Relaxed structures from a DFT study of Ru on Ge's site in Ge (Fd-3m)

They can include metastable forms and reference structures, such as a clean host or a free molecule. Learned potentials proposed many of the starting structures, and made any amorphous part.

A periodic cell (Ge127Ru, charge -1, atomic moments summing to 0.6 μB), relaxed in r2SCAN:
128
Lattice="11.353 -11.353 0 11.353 0 11.353 0 -11.353 11.353" pbc="T T T"
Ge 2.051 -0.633 2.049
Ge 10.706 -9.288 2.082
Ge 7.811 -6.39 2.122
Ge 4.961 -3.541 2.118
Ge 12.07 -13.462 3.523
Ge 9.234 -10.634 3.534
Ge 6.389 -7.804 3.543
Ge 3.547 -4.962 3.542
Ge 10.641 -12.065 4.952
Ge 7.808 -9.228 4.963
Ge 13.483 -9.222 4.952
Ge 4.969 -6.384 4.96
Ge 10.647 -6.389 4.963
Ge 2.124 -3.54 4.956
Ge 7.804 -3.548 4.961
Ge 4.96 -0.704 4.957
Ge 12.064 -16.319 6.381
Ge 9.228 -13.478 6.382
Ge 14.902 -13.482 6.376
Ge 6.385 -10.64 6.382
Ge 12.062 -10.643 6.369
Ge 3.552 -7.8 6.385
Ge 9.222 -7.803 6.378
Ge 6.386 -4.967 6.382
Ge 10.646 -14.902 7.803
Ge 7.805 -12.062 7.801
Ge 13.481 -12.062 7.795
Ge 4.969 -9.224 7.805
Ge 10.646 -9.226 7.795
Ge 16.322 -9.225 7.801
Ge 2.131 -6.386 7.807
Ge 7.807 -6.387 7.803
Ge 13.48 -6.385 7.801
Ge 4.967 -3.547 7.801
Ge 10.645 -3.55 7.806
Ge 7.808 -0.71 7.808
Ge 12.079 -19.173 9.239
Ge 9.231 -16.322 9.227
Ge 14.904 -16.319 9.221
Ge 6.386 -13.477 9.227
Ge 12.066 -13.481 9.219
Ge 17.739 -13.482 9.22
Ge 3.54 -10.632 9.231
Ge 9.223 -10.639 9.218
Ge 14.901 -10.646 9.218
Ge 6.386 -7.803 9.22
Ge 12.058 -7.805 9.218
Ge 9.223 -4.966 9.22
Ge 10.647 -17.751 10.643
Ge 7.81 -14.899 10.643
Ge 13.483 -14.902 10.645
Ge 4.959 -12.062 10.641
Ge 10.645 -12.062 10.64
Ge 16.322 -12.062 10.644
Ge 7.806 -9.224 10.645
Ge 13.483 -9.225 10.64
Ge 19.171 -9.227 10.643
Ge 4.971 -6.385 10.643
Ge 10.645 -6.385 10.645
Ge 16.319 -6.388 10.643
Ge 7.808 -3.547 10.642
Ge 13.481 -3.537 10.641
Ge 2.097 -9.276 10.696
Ge 10.7 -0.672 10.702
Ru 12.049 -21.976 12.038
Ge 9.244 -19.176 12.073
Ge 14.896 -19.164 12.052
Ge 6.386 -16.318 12.058
Ge 12.067 -16.329 12.06
Ge 17.74 -16.316 12.063
Ge 3.528 -13.461 12.068
Ge 9.227 -13.478 12.066
Ge 14.901 -13.48 12.062
Ge 20.586 -13.473 12.054
Ge 6.377 -10.638 12.059
Ge 12.063 -10.642 12.062
Ge 17.748 -10.646 12.061
Ge 9.225 -7.803 12.063
Ge 14.899 -7.806 12.065
Ge 12.058 -4.956 12.06
Ge 13.486 -17.751 13.485
Ge 10.651 -14.905 13.48
Ge 16.321 -14.901 13.486
Ge 7.803 -12.056 13.48
Ge 13.483 -12.063 13.487
Ge 19.168 -12.066 13.485
Ge 4.959 -9.22 13.486
Ge 10.645 -9.224 13.487
Ge 16.324 -9.23 13.481
Ge 7.805 -6.385 13.485
Ge 13.476 -6.383 13.48
Ge 10.639 -3.54 13.486
Ge 14.881 -22.005 14.876
Ge 12.051 -19.168 14.886
Ge 17.736 -19.158 14.901
Ge 9.225 -16.322 14.896
Ge 14.899 -16.323 14.898
Ge 20.577 -16.317 14.9
Ge 6.382 -13.48 14.895
Ge 12.061 -13.481 14.905
Ge 17.742 -13.48 14.899
Ge 9.224 -10.643 14.906
Ge 14.9 -10.64 14.905
Ge 12.064 -7.804 14.905
Ge 16.319 -17.74 16.324
Ge 13.486 -14.903 16.323
Ge 19.159 -14.901 16.324
Ge 10.645 -12.062 16.33
Ge 16.323 -12.065 16.322
Ge 7.806 -9.22 16.324
Ge 13.482 -9.225 16.329
Ge 10.641 -6.385 16.323
Ge 17.739 -21.998 17.735
Ge 14.895 -19.161 17.734
Ge 20.58 -19.159 17.746
Ge 12.059 -16.318 17.734
Ge 17.738 -16.32 17.742
Ge 9.221 -13.486 17.739
Ge 14.9 -13.478 17.744
Ge 12.063 -10.642 17.752
Ge 19.159 -17.74 19.164
Ge 16.32 -14.901 19.164
Ge 13.485 -12.064 19.172
Ge 10.644 -9.224 19.174
Ge 20.595 -22.011 20.594
Ge 17.742 -19.164 20.581
Ge 14.895 -16.319 20.58
Ge 12.051 -13.471 20.584

A periodic cell (Ge53Ru), relaxed in r2SCAN:
54
Lattice="8.5147 -8.5147 0 8.5147 0 8.5147 0 -8.5147 8.5147" pbc="T T T"
Ge 7.835 -6.408 2.099
Ge 4.972 -3.548 2.134
Ge 2.112 -0.689 2.1
Ge 9.224 -10.644 3.542
Ge 6.394 -7.807 3.545
Ge 3.552 -4.97 3.553
Ge 7.816 -9.22 4.96
Ge 4.962 -6.388 4.976
Ge 10.647 -6.389 4.961
Ge 2.135 -3.56 4.977
Ge 7.809 -3.537 4.976
Ge 4.982 -0.709 4.973
Ge 9.219 -13.496 6.401
Ge 6.396 -10.636 6.377
Ge 12.066 -10.638 6.387
Ge 3.535 -7.809 6.4
Ge 9.231 -7.804 6.393
Ge 6.396 -4.971 6.388
Ge 7.81 -12.053 7.793
Ge 4.978 -9.222 7.792
Ge 10.649 -9.224 7.803
Ge 7.811 -6.389 7.805
Ge 13.479 -6.387 7.796
Ge 10.65 -3.558 7.796
Ge 4.972 -3.548 7.786
Ge 2.064 -6.454 7.872
Ge 7.876 -0.645 7.866
Ge 6.393 -13.481 9.202
Ge 12.057 -13.489 9.2
Ge 3.554 -10.643 9.201
Ge 9.23 -10.643 9.23
Ge 14.916 -10.636 9.201
Ge 6.39 -7.807 9.23
Ge 12.07 -7.806 9.231
Ge 9.231 -4.968 9.231
Ru 9.226 -16.326 9.29
Ge 10.657 -12.063 10.629
Ge 7.814 -9.222 10.641
Ge 13.495 -9.23 10.63
Ge 4.967 -6.379 10.627
Ge 10.647 -6.391 10.641
Ge 7.804 -3.546 10.629
Ge 12.068 -16.313 12.056
Ge 9.241 -13.482 12.057
Ge 14.901 -13.477 12.055
Ge 6.395 -10.641 12.066
Ge 12.076 -10.645 12.057
Ge 9.23 -7.805 12.072
Ge 13.489 -12.062 13.475
Ge 10.656 -9.229 13.472
Ge 7.804 -6.38 13.472
Ge 14.92 -16.311 14.914
Ge 12.067 -13.485 14.892
Ge 9.243 -10.631 14.914

A periodic cell (Ge53Ru, charge -1, net moment 1 μB), relaxed in HSE06:
54
Lattice="8.5147 -8.5147 0 8.5147 0 8.5147 0 -8.5147 8.5147" pbc="T T T"
Ge 7.888 -6.484 2.036
Ge 2.031 -0.623 2.035
Ge 4.968 -3.546 2.106
Ge 9.24 -10.623 3.518
Ge 6.404 -7.786 3.52
Ge 3.553 -4.96 3.55
Ge 7.803 -9.225 4.935
Ge 10.646 -6.385 4.94
Ge 4.971 -6.391 4.955
Ge 2.121 -3.546 4.958
Ge 7.817 -3.546 4.963
Ge 4.966 -0.7 4.961
Ge 9.26 -13.49 6.416
Ge 6.395 -10.634 6.378
Ge 12.062 -10.643 6.382
Ge 3.546 -7.766 6.412
Ge 9.223 -7.806 6.372
Ge 6.386 -4.967 6.382
Ge 7.812 -12.06 7.788
Ge 4.97 -9.219 7.786
Ge 10.64 -9.222 7.797
Ge 7.808 -6.389 7.798
Ge 13.478 -6.387 7.79
Ge 4.965 -3.55 7.79
Ge 10.642 -3.551 7.792
Ge 2.149 -6.376 7.901
Ge 7.792 -0.713 7.933
Ru 9.228 -16.313 9.128
Ge 6.411 -13.504 9.208
Ge 12.093 -13.452 9.216
Ge 14.865 -10.678 9.22
Ge 3.525 -10.617 9.208
Ge 9.226 -10.646 9.233
Ge 6.382 -7.803 9.232
Ge 12.066 -7.808 9.233
Ge 9.222 -4.963 9.233
Ge 10.655 -12.065 10.642
Ge 7.809 -9.219 10.646
Ge 13.487 -9.233 10.644
Ge 4.963 -6.376 10.642
Ge 10.64 -6.39 10.645
Ge 7.795 -3.544 10.644
Ge 12.039 -16.334 12.03
Ge 9.213 -13.507 12.029
Ge 14.91 -13.491 12.078
Ge 6.383 -10.647 12.067
Ge 12.054 -10.632 12.078
Ge 9.226 -7.804 12.091
Ge 13.483 -12.061 13.475
Ge 10.647 -9.217 13.515
Ge 7.81 -6.386 13.514
Ge 14.914 -16.345 14.935
Ge 12.057 -13.487 14.893
Ge 9.202 -10.625 14.94

A periodic cell (Ge53Ru, charge -2), relaxed in HSE06:
54
Lattice="8.5147 -8.5147 0 8.5147 0 8.5147 0 -8.5147 8.5147" pbc="T T T"
Ge 7.983 -6.579 1.912
Ge 1.94 -0.526 1.911
Ge 4.971 -3.543 2.076
Ge 9.273 -10.58 3.474
Ge 6.446 -7.754 3.474
Ge 3.565 -4.949 3.546
Ge 7.8 -9.227 4.907
Ge 4.99 -6.398 4.928
Ge 10.648 -6.381 4.918
Ge 7.831 -3.553 4.946
Ge 2.111 -3.533 4.932
Ge 4.953 -0.689 4.941
Ge 9.309 -13.485 6.441
Ge 6.409 -10.624 6.385
Ge 12.059 -10.644 6.367
Ge 9.223 -7.808 6.355
Ge 3.561 -7.72 6.433
Ge 6.389 -4.967 6.367
Ge 7.819 -12.066 7.788
Ge 4.968 -9.213 7.785
Ge 10.639 -9.221 7.793
Ge 7.81 -6.39 7.793
Ge 13.481 -6.392 7.791
Ge 4.957 -3.558 7.773
Ge 10.633 -3.542 7.793
Ge 2.242 -6.298 7.977
Ge 7.701 -0.787 8.045
Ru 9.231 -16.311 8.888
Ge 6.435 -13.529 9.215
Ge 3.501 -10.592 9.215
Ge 9.229 -10.643 9.241
Ge 6.387 -7.801 9.24
Ge 12.065 -7.811 9.241
Ge 9.218 -4.965 9.241
Ge 12.152 -13.393 9.27
Ge 14.794 -10.75 9.269
Ge 10.649 -12.057 10.675
Ge 7.814 -9.215 10.663
Ge 13.477 -9.235 10.675
Ge 4.972 -6.381 10.674
Ge 10.637 -6.392 10.66
Ge 7.795 -3.553 10.676
Ge 11.997 -16.366 11.993
Ge 9.179 -13.547 11.993
Ge 14.923 -13.506 12.121
Ge 6.374 -10.656 12.068
Ge 12.039 -10.621 12.121
Ge 9.227 -7.803 12.124
Ge 13.483 -12.062 13.501
Ge 10.636 -9.21 13.575
Ge 7.816 -6.398 13.574
Ge 12.043 -13.495 14.903
Ge 14.907 -16.395 14.97
Ge 9.149 -10.619 14.979

A periodic cell (Ge53Ru, charge -4), relaxed in HSE06:
54
Lattice="8.5147 -8.5147 0 8.5147 0 8.5147 0 -8.5147 8.5147" pbc="T T T"
Ge 5.018 -3.498 2.072
Ge 8.079 -6.533 2.181
Ge 1.983 -0.419 2.157
Ge 9.248 -10.568 3.482
Ge 6.45 -7.784 3.494
Ge 3.591 -4.92 3.53
Ge 5.066 -6.346 4.889
Ge 2.169 -3.44 4.886
Ge 7.809 -9.222 4.953
Ge 10.684 -6.342 5.02
Ge 7.766 -3.494 5.141
Ge 5.013 -0.75 5.14
Ge 9.215 -13.397 6.178
Ge 3.635 -7.827 6.171
Ge 6.387 -10.647 6.389
Ge 9.233 -7.8 6.41
Ge 12.122 -10.777 6.532
Ge 6.259 -4.914 6.526
Ge 2.181 -6.35 7.336
Ge 7.824 -12.098 7.77
Ge 4.936 -9.209 7.767
Ge 10.666 -9.246 7.811
Ge 7.787 -6.369 7.81
Ge 13.563 -6.358 7.823
Ge 10.665 -3.462 7.825
Ge 8.113 -0.383 8.09
Ge 4.707 -3.818 8.18
Ge 14.949 -10.589 8.924
Ru 9.594 -15.923 9.205
Ge 9.226 -10.674 9.239
Ge 6.359 -7.807 9.24
Ge 12.105 -7.8 9.23
Ge 9.227 -4.925 9.23
Ge 6.532 -13.549 9.311
Ge 3.484 -10.498 9.309
Ge 11.378 -14.175 9.525
Ge 7.766 -3.432 10.549
Ge 7.781 -9.252 10.641
Ge 13.595 -9.261 10.552
Ge 10.665 -6.364 10.631
Ge 10.57 -12.164 10.673
Ge 4.871 -6.467 10.68
Ge 14.867 -13.455 11.946
Ge 12.087 -10.679 11.947
Ge 9.225 -7.805 12.042
Ge 12.098 -16.404 12.234
Ge 9.141 -13.438 12.235
Ge 6.382 -10.645 12.151
Ge 13.482 -12.062 13.437
Ge 10.651 -9.298 13.401
Ge 7.737 -6.373 13.403
Ge 15.023 -16.345 14.998
Ge 12.1 -13.439 14.964
Ge 9.191 -10.511 15.007

A periodic cell (Ge53Ru, charge -3, net moment 1 μB), relaxed in HSE06:
54
Lattice="8.5147 -8.5147 0 8.5147 0 8.5147 0 -8.5147 8.5147" pbc="T T T"
Ge 8.105 -6.453 2.011
Ge 2.054 -0.407 2.009
Ge 4.986 -3.527 2.131
Ge 9.276 -10.528 3.416
Ge 6.499 -7.748 3.416
Ge 3.558 -4.955 3.573
Ge 7.828 -9.199 4.891
Ge 5.049 -6.415 4.895
Ge 2.102 -3.461 4.895
Ge 10.665 -6.363 5.003
Ge 7.725 -3.537 5.149
Ge 4.975 -0.791 5.152
Ge 9.169 -13.435 6.273
Ge 3.592 -7.862 6.275
Ge 6.412 -10.615 6.352
Ge 9.222 -7.812 6.404
Ge 12.067 -10.802 6.528
Ge 6.233 -4.969 6.52
Ge 2.573 -5.946 7.341
Ge 7.796 -12.057 7.776
Ge 4.971 -9.234 7.778
Ge 10.653 -9.246 7.815
Ge 7.785 -6.382 7.813
Ge 13.524 -6.369 7.817
Ge 10.654 -3.503 7.82
Ge 4.671 -3.854 8.142
Ge 8.068 -0.434 8.073
Ru 9.664 -15.874 8.984
Ge 14.919 -10.623 8.953
Ge 9.217 -10.666 9.25
Ge 12.088 -7.808 9.239
Ge 9.219 -4.945 9.239
Ge 6.471 -13.507 9.268
Ge 3.519 -10.558 9.27
Ge 6.364 -7.815 9.251
Ge 11.373 -14.176 9.718
Ge 13.594 -9.247 10.556
Ge 10.652 -6.378 10.642
Ge 7.78 -3.437 10.555
Ge 10.566 -12.105 10.737
Ge 7.775 -9.257 10.665
Ge 4.926 -6.472 10.746
Ge 14.904 -13.435 11.993
Ge 12.109 -10.638 11.993
Ge 9.218 -7.812 12.06
Ge 12.086 -16.426 12.218
Ge 9.124 -13.452 12.215
Ge 6.371 -10.657 12.163
Ge 10.628 -9.292 13.439
Ge 7.739 -6.4 13.439
Ge 13.488 -12.055 13.458
Ge 12.086 -13.453 14.938
Ge 14.982 -16.358 15.003
Ge 9.182 -10.557 15.008

A periodic cell (Ge53Ru, charge -2), relaxed in HSE06:
54
Lattice="8.5147 -8.5147 0 8.5147 0 8.5147 0 -8.5147 8.5147" pbc="T T T"
Ge 7.925 -6.51 2.104
Ge 4.966 -3.549 2.079
Ge 2.014 -0.582 2.107
Ge 9.248 -10.619 3.542
Ge 6.406 -7.781 3.545
Ge 3.559 -4.954 3.55
Ge 7.796 -9.233 4.953
Ge 4.963 -6.393 4.956
Ge 10.657 -6.372 4.958
Ge 2.12 -3.551 4.957
Ge 7.813 -3.546 4.954
Ge 4.97 -0.703 4.953
Ge 9.271 -13.491 6.4
Ge 12.073 -10.654 6.384
Ge 6.386 -10.644 6.396
Ge 3.541 -7.759 6.395
Ge 9.225 -7.803 6.38
Ge 6.375 -4.957 6.383
Ge 7.813 -12.082 7.791
Ge 4.948 -9.217 7.789
Ge 10.648 -9.227 7.8
Ge 7.801 -6.381 7.8
Ge 13.501 -6.391 7.79
Ge 4.966 -3.548 7.817
Ge 10.637 -3.526 7.793
Ge 2.085 -6.439 7.86
Ge 7.843 -0.659 7.853
Ru 9.221 -16.326 9.186
Ge 6.443 -13.54 9.242
Ge 12.05 -13.496 9.169
Ge 9.228 -10.657 9.233
Ge 3.491 -10.584 9.243
Ge 14.914 -10.627 9.17
Ge 6.371 -7.801 9.233
Ge 12.078 -7.807 9.233
Ge 9.221 -4.951 9.234
Ge 10.656 -12.093 10.635
Ge 7.805 -9.224 10.642
Ge 13.517 -9.231 10.635
Ge 4.937 -6.373 10.635
Ge 10.644 -6.385 10.642
Ge 7.798 -3.511 10.634
Ge 12.045 -16.335 12.061
Ge 9.208 -13.504 12.057
Ge 14.91 -13.483 12.051
Ge 6.375 -10.657 12.062
Ge 12.059 -10.635 12.051
Ge 9.225 -7.804 12.085
Ge 13.484 -12.06 13.465
Ge 10.651 -9.229 13.5
Ge 7.8 -6.377 13.501
Ge 14.904 -16.36 14.905
Ge 12.067 -13.475 14.913
Ge 9.183 -10.635 14.911

A periodic cell (Ge53Ru, charge -1, net moment 1 μB), relaxed in DD-RSH-CAM:
54
Lattice="8.5147 -8.5147 0 8.5147 0 8.5147 0 -8.5147 8.5147" pbc="T T T"
Ge 7.889 -6.485 2.029
Ge 2.03 -0.622 2.027
Ge 4.968 -3.546 2.106
Ge 9.242 -10.62 3.515
Ge 6.407 -7.784 3.516
Ge 3.553 -4.96 3.551
Ge 7.803 -9.225 4.933
Ge 10.645 -6.385 4.939
Ge 4.971 -6.393 4.954
Ge 2.118 -3.545 4.957
Ge 7.819 -3.546 4.964
Ge 4.965 -0.698 4.96
Ge 9.265 -13.494 6.419
Ge 6.396 -10.634 6.378
Ge 12.061 -10.643 6.381
Ge 3.542 -7.761 6.415
Ge 9.223 -7.806 6.372
Ge 6.387 -4.968 6.381
Ge 7.814 -12.061 7.786
Ge 4.968 -9.217 7.784
Ge 10.64 -9.222 7.798
Ge 7.808 -6.389 7.798
Ge 13.479 -6.389 7.789
Ge 4.964 -3.551 7.788
Ge 10.64 -3.55 7.791
Ge 2.142 -6.383 7.911
Ge 7.798 -0.707 7.942
Ru 9.227 -16.314 9.136
Ge 6.411 -13.504 9.208
Ge 12.092 -13.453 9.212
Ge 14.866 -10.678 9.217
Ge 3.525 -10.617 9.208
Ge 9.226 -10.647 9.234
Ge 6.381 -7.803 9.233
Ge 12.067 -7.808 9.233
Ge 9.221 -4.963 9.234
Ge 10.656 -12.067 10.642
Ge 7.81 -9.218 10.646
Ge 13.489 -9.234 10.644
Ge 4.962 -6.375 10.642
Ge 10.64 -6.39 10.646
Ge 7.794 -3.542 10.644
Ge 12.037 -16.336 12.026
Ge 9.211 -13.509 12.026
Ge 14.912 -13.493 12.078
Ge 6.383 -10.647 12.068
Ge 12.053 -10.63 12.078
Ge 9.225 -7.804 12.093
Ge 13.483 -12.061 13.474
Ge 10.647 -9.216 13.519
Ge 7.811 -6.386 13.518
Ge 14.917 -16.349 14.938
Ge 12.056 -13.487 14.892
Ge 9.198 -10.62 14.943

A periodic cell (Ge53Ru, charge -2), relaxed in DD-RSH-CAM:
54
Lattice="8.5147 -8.5147 0 8.5147 0 8.5147 0 -8.5147 8.5147" pbc="T T T"
Ge 7.991 -6.585 1.899
Ge 1.932 -0.518 1.898
Ge 4.97 -3.543 2.075
Ge 9.279 -10.574 3.467
Ge 6.452 -7.749 3.467
Ge 3.565 -4.949 3.547
Ge 7.8 -9.227 4.902
Ge 4.991 -6.401 4.926
Ge 10.648 -6.382 4.914
Ge 7.835 -3.552 4.946
Ge 2.107 -3.532 4.93
Ge 4.953 -0.686 4.94
Ge 9.314 -13.489 6.446
Ge 6.41 -10.623 6.384
Ge 12.057 -10.643 6.365
Ge 9.222 -7.808 6.353
Ge 3.558 -7.715 6.436
Ge 6.39 -4.968 6.365
Ge 7.82 -12.068 7.788
Ge 4.967 -9.213 7.785
Ge 10.639 -9.22 7.793
Ge 7.81 -6.39 7.793
Ge 13.483 -6.392 7.79
Ge 4.956 -3.559 7.769
Ge 10.632 -3.54 7.793
Ge 2.241 -6.3 7.985
Ge 7.702 -0.785 8.056
Ru 9.232 -16.31 8.876
Ge 6.438 -13.532 9.219
Ge 3.499 -10.589 9.218
Ge 9.229 -10.645 9.242
Ge 6.385 -7.801 9.241
Ge 12.066 -7.811 9.242
Ge 9.218 -4.963 9.242
Ge 12.154 -13.391 9.274
Ge 14.791 -10.754 9.272
Ge 10.647 -12.057 10.678
Ge 7.814 -9.215 10.663
Ge 13.477 -9.234 10.677
Ge 4.972 -6.383 10.678
Ge 10.637 -6.393 10.66
Ge 7.796 -3.552 10.679
Ge 11.992 -16.372 11.988
Ge 9.173 -13.552 11.987
Ge 14.926 -13.509 12.124
Ge 6.374 -10.656 12.068
Ge 12.036 -10.618 12.125
Ge 9.227 -7.803 12.126
Ge 13.483 -12.061 13.499
Ge 10.634 -9.207 13.582
Ge 7.818 -6.4 13.581
Ge 12.043 -13.496 14.903
Ge 14.911 -16.401 14.975
Ge 9.143 -10.614 14.985

A periodic cell (Ge53Ru, charge -4), relaxed in DD-RSH-CAM:
54
Lattice="8.5147 -8.5147 0 8.5147 0 8.5147 0 -8.5147 8.5147" pbc="T T T"
Ge 5.019 -3.497 2.07
Ge 1.981 -0.41 2.15
Ge 8.088 -6.534 2.175
Ge 9.248 -10.565 3.473
Ge 6.453 -7.784 3.486
Ge 3.592 -4.919 3.53
Ge 5.072 -6.343 4.888
Ge 2.173 -3.432 4.885
Ge 7.808 -9.223 4.951
Ge 10.686 -6.339 5.015
Ge 7.759 -3.494 5.152
Ge 5.012 -0.757 5.151
Ge 9.213 -13.395 6.171
Ge 3.635 -7.829 6.164
Ge 6.386 -10.648 6.392
Ge 9.234 -7.799 6.407
Ge 12.132 -10.793 6.548
Ge 6.243 -4.905 6.541
Ge 2.181 -6.35 7.331
Ge 7.826 -12.1 7.771
Ge 4.934 -9.207 7.768
Ge 10.671 -9.247 7.807
Ge 7.786 -6.364 7.805
Ge 13.565 -6.361 7.825
Ge 10.662 -3.46 7.828
Ge 8.12 -0.375 8.104
Ge 4.688 -3.839 8.211
Ge 14.944 -10.594 8.892
Ru 9.599 -15.917 9.2
Ge 9.229 -10.671 9.238
Ge 6.362 -7.805 9.238
Ge 12.108 -7.804 9.233
Ge 9.223 -4.923 9.233
Ge 6.536 -13.553 9.316
Ge 3.481 -10.494 9.313
Ge 11.373 -14.181 9.531
Ge 13.607 -9.27 10.541
Ge 7.757 -3.42 10.538
Ge 7.78 -9.254 10.64
Ge 10.665 -6.364 10.631
Ge 10.572 -12.163 10.67
Ge 4.873 -6.466 10.678
Ge 14.868 -13.45 11.939
Ge 12.091 -10.677 11.939
Ge 9.224 -7.805 12.044
Ge 12.102 -16.408 12.236
Ge 9.137 -13.432 12.237
Ge 6.382 -10.645 12.154
Ge 13.482 -12.062 13.435
Ge 10.649 -9.305 13.4
Ge 7.73 -6.375 13.402
Ge 15.029 -16.352 15.005
Ge 12.101 -13.438 14.967
Ge 9.184 -10.504 15.015

A periodic cell (Ge53Ru, charge -3, net moment 1 μB), relaxed in DD-RSH-CAM:
54
Lattice="8.5147 -8.5147 0 8.5147 0 8.5147 0 -8.5147 8.5147" pbc="T T T"
Ge 8.118 -6.454 2.001
Ge 2.053 -0.393 1.999
Ge 4.985 -3.527 2.133
Ge 9.28 -10.521 3.405
Ge 6.506 -7.743 3.405
Ge 3.557 -4.955 3.579
Ge 7.829 -9.198 4.885
Ge 5.053 -6.418 4.896
Ge 2.099 -3.457 4.895
Ge 10.666 -6.362 4.995
Ge 7.716 -3.538 5.16
Ge 4.973 -0.801 5.164
Ge 9.167 -13.437 6.272
Ge 3.589 -7.865 6.275
Ge 6.414 -10.613 6.351
Ge 9.223 -7.811 6.401
Ge 12.07 -10.819 6.542
Ge 6.217 -4.965 6.534
Ge 2.584 -5.935 7.335
Ge 7.795 -12.058 7.777
Ge 4.97 -9.235 7.779
Ge 10.657 -9.246 7.811
Ge 7.785 -6.379 7.809
Ge 13.526 -6.372 7.818
Ge 10.652 -3.502 7.822
Ge 8.072 -0.429 8.082
Ge 4.657 -3.869 8.17
Ge 14.913 -10.629 8.928
Ru 9.671 -15.866 8.968
Ge 9.22 -10.665 9.248
Ge 6.365 -7.812 9.25
Ge 12.091 -7.811 9.242
Ge 9.215 -4.943 9.242
Ge 6.473 -13.51 9.273
Ge 3.516 -10.556 9.275
Ge 11.371 -14.178 9.725
Ge 13.605 -9.254 10.548
Ge 7.774 -3.426 10.546
Ge 10.653 -6.377 10.643
Ge 10.567 -12.102 10.737
Ge 7.775 -9.257 10.664
Ge 4.929 -6.471 10.746
Ge 14.908 -13.43 11.989
Ge 12.114 -10.635 11.989
Ge 9.218 -7.812 12.06
Ge 12.09 -16.434 12.22
Ge 9.117 -13.448 12.217
Ge 6.371 -10.656 12.165
Ge 10.625 -9.298 13.439
Ge 7.733 -6.403 13.439
Ge 13.489 -12.054 13.458
Ge 12.085 -13.454 14.939
Ge 14.985 -16.366 15.008
Ge 9.174 -10.553 15.014

A periodic cell (Ge53Ru, charge -2, net moment 2 μB), relaxed in DD-RSH-CAM:
54
Lattice="8.5147 -8.5147 0 8.5147 0 8.5147 0 -8.5147 8.5147" pbc="T T T"
Ge 7.925 -6.51 2.101
Ge 4.966 -3.549 2.077
Ge 2.014 -0.582 2.104
Ge 9.249 -10.617 3.54
Ge 6.408 -7.78 3.543
Ge 3.559 -4.954 3.55
Ge 7.796 -9.233 4.952
Ge 4.964 -6.394 4.955
Ge 10.657 -6.372 4.958
Ge 2.119 -3.551 4.956
Ge 7.814 -3.546 4.953
Ge 4.969 -0.703 4.952
Ge 9.275 -13.494 6.402
Ge 12.073 -10.654 6.383
Ge 6.386 -10.644 6.397
Ge 3.539 -7.754 6.397
Ge 9.225 -7.803 6.38
Ge 6.375 -4.956 6.383
Ge 7.814 -12.083 7.79
Ge 4.947 -9.215 7.787
Ge 10.648 -9.228 7.8
Ge 7.801 -6.381 7.8
Ge 13.502 -6.393 7.789
Ge 4.966 -3.548 7.818
Ge 10.635 -3.525 7.792
Ge 2.079 -6.446 7.866
Ge 7.849 -0.653 7.858
Ru 9.22 -16.327 9.194
Ge 6.445 -13.541 9.242
Ge 12.047 -13.499 9.165
Ge 9.228 -10.658 9.234
Ge 3.49 -10.583 9.242
Ge 14.916 -10.625 9.166
Ge 6.37 -7.801 9.234
Ge 12.079 -7.808 9.233
Ge 9.221 -4.951 9.234
Ge 10.657 -12.095 10.633
Ge 7.806 -9.223 10.643
Ge 13.519 -9.232 10.634
Ge 4.935 -6.372 10.634
Ge 10.643 -6.386 10.643
Ge 7.797 -3.509 10.633
Ge 14.911 -13.484 12.05
Ge 12.044 -16.335 12.059
Ge 9.208 -13.506 12.055
Ge 6.374 -10.657 12.061
Ge 12.058 -10.633 12.05
Ge 9.224 -7.804 12.088
Ge 13.484 -12.06 13.463
Ge 10.652 -9.229 13.504
Ge 7.8 -6.377 13.504
Ge 14.906 -16.364 14.907
Ge 12.068 -13.474 14.914
Ge 9.179 -10.632 14.912

A periodic cell (Ge53Ru), relaxed in HSE06:
54
Lattice="8.5147 -8.5147 0 8.5147 0 8.5147 0 -8.5147 8.5147" pbc="T T T"
Ge 7.831 -6.403 2.103
Ge 4.973 -3.548 2.133
Ge 2.115 -0.692 2.102
Ge 9.221 -10.644 3.545
Ge 6.392 -7.808 3.545
Ge 3.552 -4.968 3.554
Ge 7.814 -9.219 4.959
Ge 4.961 -6.389 4.974
Ge 10.648 -6.39 4.961
Ge 2.132 -3.561 4.976
Ge 7.812 -3.537 4.974
Ge 4.982 -0.708 4.972
Ge 9.22 -13.5 6.405
Ge 6.395 -10.636 6.377
Ge 12.065 -10.639 6.386
Ge 3.534 -7.808 6.404
Ge 9.23 -7.805 6.393
Ge 6.395 -4.971 6.387
Ge 7.812 -12.052 7.791
Ge 4.979 -9.221 7.791
Ge 10.649 -9.224 7.804
Ge 7.811 -6.388 7.804
Ge 13.481 -6.389 7.792
Ge 10.649 -3.558 7.793
Ge 4.972 -3.549 7.786
Ge 2.062 -6.457 7.872
Ge 7.877 -0.645 7.864
Ge 6.394 -13.482 9.197
Ge 12.056 -13.492 9.195
Ge 3.553 -10.643 9.197
Ge 9.229 -10.644 9.232
Ge 14.917 -10.635 9.197
Ge 6.389 -7.806 9.232
Ge 12.07 -7.804 9.232
Ge 9.231 -4.968 9.232
Ru 9.225 -16.326 9.298
Ge 10.661 -12.065 10.626
Ge 7.814 -9.221 10.642
Ge 13.496 -9.231 10.626
Ge 4.966 -6.376 10.626
Ge 10.647 -6.39 10.643
Ge 7.803 -3.544 10.626
Ge 12.069 -16.311 12.057
Ge 9.245 -13.481 12.058
Ge 14.901 -13.475 12.055
Ge 6.394 -10.642 12.068
Ge 12.078 -10.647 12.056
Ge 9.23 -7.805 12.076
Ge 13.488 -12.063 13.475
Ge 10.66 -9.23 13.471
Ge 7.803 -6.377 13.471
Ge 14.924 -16.312 14.915
Ge 12.066 -13.487 14.894
Ge 9.245 -10.628 14.915
